Relaxed structures: AgCu8N3

In AgCu8N3, one Cu atom in 16 (site 1 of 3) was replaced by Cd or Pb. All runs used one cell of 24 atoms, in which the atoms and the lattice relaxed.

AgCu8N3 (Cmmm), relaxed in PBEsol:
{"group": "Cmmm", "cell": {"a": 5.3, "b": 15.878, "c": 3.993}, "sites": [["Ag", "2c", 0, 0.5, 0.5], ["Cu", "4e", 0.25, 0.25, 0], ["Cu", "4j", 0, 0.1681, 0.5], ["Cu", "8p", 0.248, 0.0841, 0], ["N", "2b", 0, 0.5, 0], ["N", "4i", 0, 0.1674, 0]]}

Cd substituting for Cu (site 1 of 3) in AgCu8N3 (Cmmm), 1 in 16, relaxed in PBEsol:
24
Lattice="5.3102 -0.074 3.9705 -5.3404 0.0259 4.0098 2.7372 -8.0188 0.0382" pbc="T T T"
Cu 0.075 -2.6 2.019
Ag 0.119 -7.928 2.131
Cu 2.737 -5.311 2.078
Ag 2.662 -0.304 2.073
N 0.068 -2.646 3.993
N 5.309 -2.606 4.047
Cu -3.924 -1.359 4.021
Cu -1.241 -1.321 4.022
N 5.402 -7.957 4.109
Cu 4.074 -6.618 4.069
Cu 6.744 -6.616 4.062
N -2.496 -5.34 4.126
N 2.74 -5.289 4.108
Cu -1.28 -3.951 4.096
Cu 1.409 -3.961 4.094
Cu 4.091 -3.981 4.068
Cu 1.339 -1.294 4.126
Cu 4.023 -1.279 4.107
N -2.588 -0.015 4.083
Cu -1.203 -6.684 4.169
Cu 1.452 -6.654 4.18
Cu 2.781 -5.335 6.132
Cu 0.003 -2.562 6.081
Cd 0.122 -5.229 6.158

Pb substituting for Cu (site 1 of 3) in AgCu8N3 (Cmmm), 1 in 16, relaxed in PBEsol:
{"group": "C2/m", "cell": {"a": 10.863, "b": 7.904, "c": 8.902, "beta": 112.85}, "sites": [["Ag", "4e", 0.25, 0.25, 0], ["Cu", "2d", 0, 0.5, 0.5], ["Cu", "4i", 0.0746, 0, 0.8384], ["Cu", "4i", 0.0749, 0.5, 0.846], ["Cu", "4i", 0.1739, 0.5, 0.1951], ["Cu", "4i", 0.1871, 0, 0.1419], ["Cu", "4i", 0.2408, 0.5, 0.5213], ["Cu", "8j", 0.0938, 0.2483, 0.318], ["N", "4i", 0.0811, 0.5, 0.3405], ["N", "4i", 0.1076, 0, 0.2874], ["N", "4i", 0.24, 0.5, 0.0292], ["Pb", "2c", 0, 0, 0.5]]}
